Crystal record: BaPt2Ni2As6 (C2/c)

The starting structure is that of BaPt4As6 (C2/c), with the Pt on one of its sites replaced by Ni.

VASP relaxed the atoms and the lattice in PBE, with PBE PAW potentials (Ni_pv, As, Ba_sv_GW, Pt), a 520 eV cutoff, Gaussian smearing of 0.1 eV and 5×5×2 k-points along the computed cell's own vectors. The spins are collinear and spin–orbit coupling is left out, so no moment has an orbital part. An atom's moment is the part within a sphere round it, so the atoms' moments needn't add up to the cell's.

Computing times, on virtual CPUs of a shared server
Method | k-points | Work | Runs | Total CPU time
PBE (VASP) | 5×5×2 | 1 cell of 22 atoms, relaxed | 6 | 7 h
A total includes any relaxation, mostly from another method's geometry, and further runs for band edges, spin states, other properties or references, whose cells and meshes can differ.

The PBE formation energy is against the pure elements, each relaxed by the same method, and has no fitted corrections. In a test on known compounds, such values lay typically 0.05 eV per atom from measured enthalpies, and over 0.18 in one case of ten. It doesn't show whether the crystal is stable against other compounds.

Net spin moment of the 22-atom cell: PBE gives 0.00 μB
Formation energy: PBE gives −0.525 eV/atom
Volume: PBE gives 19.35 Å³ per atom

In PBE the state given has no atom with a moment of 0.1 μB or more, and a gap at the computed k-points. Its spins started with sizes of 1.5 μB on Ni. The crystal was first relaxed from a start with parallel spins, and two other patterns of signs were then tried at that geometry. Both ended with much the same moments as the first. An order that wasn't tried may lie lower. The relaxation kept the symmetry of the atoms and their starting spins. Any distortions of under 0.02 Å were then averaged out.

The crystal is monoclinic, C2/c (No. 15), with a = 8.721 Å, b = 8.249 Å, c = 11.833 Å, β = 90.9°. These and the sites are of the conventional cell, and the computed one has 22 atoms.

Element | Site | Position | Spin moment in PBE (μB)
Ni | 8f | 0.2112, 0.2966, 0.2496 | 0.00
As | 8f | 0.1227, 0.0257, 0.1941 | 0.00
As | 8f | 0.2507, 0.3718, 0.0612 | 0.00
As | 8f | 0.1341, 0.2544, 0.4386 | 0.00
Ba | 4e | 0, 0.6298, 1/4 | 0.00
Pt | 4b | 0, 1/2, 0 | 0.00
Pt | 4a | 0, 0, 0 | 0.00